Relaxed structures: TiNb3C2P2

In TiNb3C2P2, every Ti atom was replaced by V, Zr, Hf or Ta. Each began in the structure of TiNb3C2P2, and the atoms and the lattice relaxed within its symmetry.

VNb3C2P2 (P3m1), relaxed in PBEsol:
{"group": "P3m1", "cell": {"a": 3.217, "c": 11.339}, "sites": [["C", "1c", "2/3", "1/3", 0.396], ["C", "1c", "2/3", "1/3", 0.913], ["Nb", "1a", 0, 0, 0.2924], ["Nb", "1b", "1/3", "2/3", 0.4993], ["Nb", "1b", "1/3", "2/3", 0.8075], ["P", "1a", 0, 0, 0.6539], ["P", "1b", "1/3", "2/3", 0.1377], ["V", "1a", 0, 0, 0.9986]]}

VNb3C2P2 (P3m1), relaxed in HSE06:
{"group": "P3m1", "cell": {"a": 3.228, "c": 11.293}, "sites": [["C", "1c", "2/3", "1/3", 0.3959], ["C", "1c", "2/3", "1/3", 0.913], ["Nb", "1a", 0, 0, 0.2925], ["Nb", "1b", "1/3", "2/3", 0.499], ["Nb", "1b", "1/3", "2/3", 0.8083], ["P", "1a", 0, 0, 0.6539], ["P", "1b", "1/3", "2/3", 0.1376], ["V", "1a", 0, 0, 0.9983]]}

TaNb3C2P2 (P3m1), relaxed in PBEsol:
{"group": "P3m1", "cell": {"a": 3.263, "c": 11.539}, "sites": [["C", "1c", "2/3", "1/3", 0.3995], ["C", "1c", "2/3", "1/3", 0.9015], ["Nb", "1a", 0, 0, 0.2998], ["Nb", "1b", "1/3", "2/3", 0.4995], ["Nb", "1b", "1/3", "2/3", 0.8], ["P", "1a", 0, 0, 0.6498], ["P", "1b", "1/3", "2/3", 0.1489], ["Ta", "1a", 0, 0, 0.9995]]}

TaNb3C2P2 (P3m1), relaxed in HSE06:
{"group": "P3m1", "cell": {"a": 3.284, "c": 11.473}, "sites": [["C", "1c", "2/3", "1/3", 0.3996], ["C", "1c", "2/3", "1/3", 0.9013], ["Nb", "1a", 0, 0, 0.3008], ["Nb", "1b", "1/3", "2/3", 0.4987], ["Nb", "1b", "1/3", "2/3", 0.8003], ["P", "1a", 0, 0, 0.6496], ["P", "1b", "1/3", "2/3", 0.1491], ["Ta", "1a", 0, 0, 0.999]]}

ZrNb3C2P2 (P3m1), held on the lattice of TiNb3C2P2, relaxed in r2SCAN:
{"group": "P3m1", "cell": {"a": 3.276, "c": 11.507}, "sites": [["C", "1c", "2/3", "1/3", 0.4025], ["C", "1c", "2/3", "1/3", 0.8926], ["Nb", "1a", 0, 0, 0.3035], ["Nb", "1b", "1/3", "2/3", 0.5004], ["Nb", "1b", "1/3", "2/3", 0.792], ["P", "1a", 0, 0, 0.6475], ["P", "1b", "1/3", "2/3", 0.1587], ["Zr", "1a", 0, 0, 0.0012]]}

ZrNb3C2P2 (P3m1), held on the lattice of TiNb3C2P2, relaxed in PBEsol:
{"group": "P3m1", "cell": {"a": 3.239, "c": 11.484}, "sites": [["C", "1c", "2/3", "1/3", 0.4024], ["C", "1c", "2/3", "1/3", 0.8925], ["Nb", "1a", 0, 0, 0.3034], ["Nb", "1b", "1/3", "2/3", 0.5007], ["Nb", "1b", "1/3", "2/3", 0.7924], ["P", "1a", 0, 0, 0.6475], ["P", "1b", "1/3", "2/3", 0.1584], ["Zr", "1a", 0, 0, 0.0012]]}

ZrNb3C2P2 (P3m1), held on the lattice of TiNb3C2P2, relaxed in HSE06:
{"group": "P3m1", "cell": {"a": 3.25, "c": 11.465}, "sites": [["C", "1c", "2/3", "1/3", 0.4024], ["C", "1c", "2/3", "1/3", 0.8926], ["Nb", "1a", 0, 0, 0.3037], ["Nb", "1b", "1/3", "2/3", 0.5003], ["Nb", "1b", "1/3", "2/3", 0.7922], ["P", "1a", 0, 0, 0.6475], ["P", "1b", "1/3", "2/3", 0.1588], ["Zr", "1a", 0, 0, 0.0009]]}
